Relaxed structures: USbTe

In USbTe, one U atom in 8 was replaced by Zr, Mo or Hf. All runs used one cell of 24 atoms, in which the atoms and the lattice relaxed.

Zr substituting for U in USbTe (P4/nmm), 1 in 8, spin-polarized, relaxed in PBEsol:
{"group": "I4mm", "cell": {"a": 8.463, "c": 17.622}, "sites": [["Sb", "8d", 0, 0.2487, 0.2489], ["Sb", "8d", 0, 0.2496, 0.7489], ["Te", "2a", 0, 0, 0.4406], ["Te", "2a", 0, 0, 0.9334], ["Te", "4b", 0, 0.5, 0.4315], ["Te", "8c", 0.2429, 0.2429, 0.5671], ["U", "2a", 0, 0, 0.112], ["U", "4b", 0, 0.5, 0.1125], ["U", "8c", 0.2496, 0.2496, 0.3861], ["Zr", "2a", 0, 0, 0.6219]]}

Zr substituting for U in USbTe (P4/nmm), 1 in 8, spin-polarized, relaxed in r2SCAN:
{"group": "I4mm", "cell": {"a": 8.662, "c": 18.444}, "sites": [["Sb", "8d", 0, 0.2462, 0.7474], ["Sb", "8d", 0, 0.2484, 0.249], ["Te", "2a", 0, 0, 0.4421], ["Te", "2a", 0, 0, 0.9378], ["Te", "4b", 0, 0.5, 0.4351], ["Te", "8c", 0.2412, 0.2412, 0.5651], ["U", "2a", 0, 0, 0.1142], ["U", "4b", 0, 0.5, 0.1146], ["U", "8c", 0.2492, 0.2492, 0.3846], ["Zr", "2a", 0, 0, 0.6219]]}

Mo substituting for U in USbTe (P4/nmm), 1 in 8, spin-polarized, relaxed in PBEsol:
{"group": "I4mm", "cell": {"a": 8.433, "c": 17.629}, "sites": [["Mo", "2a", 0, 0, 0.6429], ["Sb", "8d", 0, 0.2484, 0.2473], ["Sb", "8d", 0, 0.2505, 0.7494], ["Te", "2a", 0, 0, 0.4328], ["Te", "2a", 0, 0, 0.9319], ["Te", "4b", 0, 0.5, 0.4307], ["Te", "8c", 0.2373, 0.2373, 0.567], ["U", "2a", 0, 0, 0.1094], ["U", "4b", 0, 0.5, 0.1114], ["U", "8c", 0.2481, 0.2481, 0.3859]]}

Mo substituting for U in USbTe (P4/nmm), 1 in 8, spin-polarized, relaxed in r2SCAN:
{"group": "I4mm", "cell": {"a": 8.63, "c": 18.536}, "sites": [["Mo", "2a", 0, 0, 0.6479], ["Sb", "8d", 0, 0.2491, 0.2469], ["Sb", "8d", 0, 0.2514, 0.7486], ["Te", "2a", 0, 0, 0.4317], ["Te", "2a", 0, 0, 0.9362], ["Te", "4b", 0, 0.5, 0.434], ["Te", "8c", 0.241, 0.241, 0.5652], ["U", "2a", 0, 0, 0.1121], ["U", "4b", 0, 0.5, 0.1132], ["U", "8c", 0.2482, 0.2482, 0.3837]]}

Hf substituting for U in USbTe (P4/nmm), 1 in 8, spin-polarized, relaxed in PBEsol:
{"group": "I4mm", "cell": {"a": 8.46, "c": 17.607}, "sites": [["Hf", "2a", 0, 0, 0.6222], ["Sb", "8d", 0, 0.2486, 0.2489], ["Sb", "8d", 0, 0.2496, 0.7486], ["Te", "2a", 0, 0, 0.4425], ["Te", "2a", 0, 0, 0.9334], ["Te", "4b", 0, 0.5, 0.4314], ["Te", "8c", 0.2417, 0.2417, 0.5671], ["U", "2a", 0, 0, 0.1118], ["U", "4b", 0, 0.5, 0.1125], ["U", "8c", 0.2496, 0.2496, 0.386]]}

Hf substituting for U in USbTe (P4/nmm), 1 in 8, spin-polarized, relaxed in r2SCAN:
{"group": "I4mm", "cell": {"a": 8.659, "c": 18.424}, "sites": [["Hf", "2a", 0, 0, 0.6218], ["Sb", "8d", 0, 0.2458, 0.7471], ["Sb", "8d", 0, 0.2482, 0.249], ["Te", "2a", 0, 0, 0.4427], ["Te", "2a", 0, 0, 0.9381], ["Te", "4b", 0, 0.5, 0.4351], ["Te", "8c", 0.2394, 0.2394, 0.5653], ["U", "2a", 0, 0, 0.1142], ["U", "4b", 0, 0.5, 0.1147], ["U", "8c", 0.2492, 0.2492, 0.3845]]}
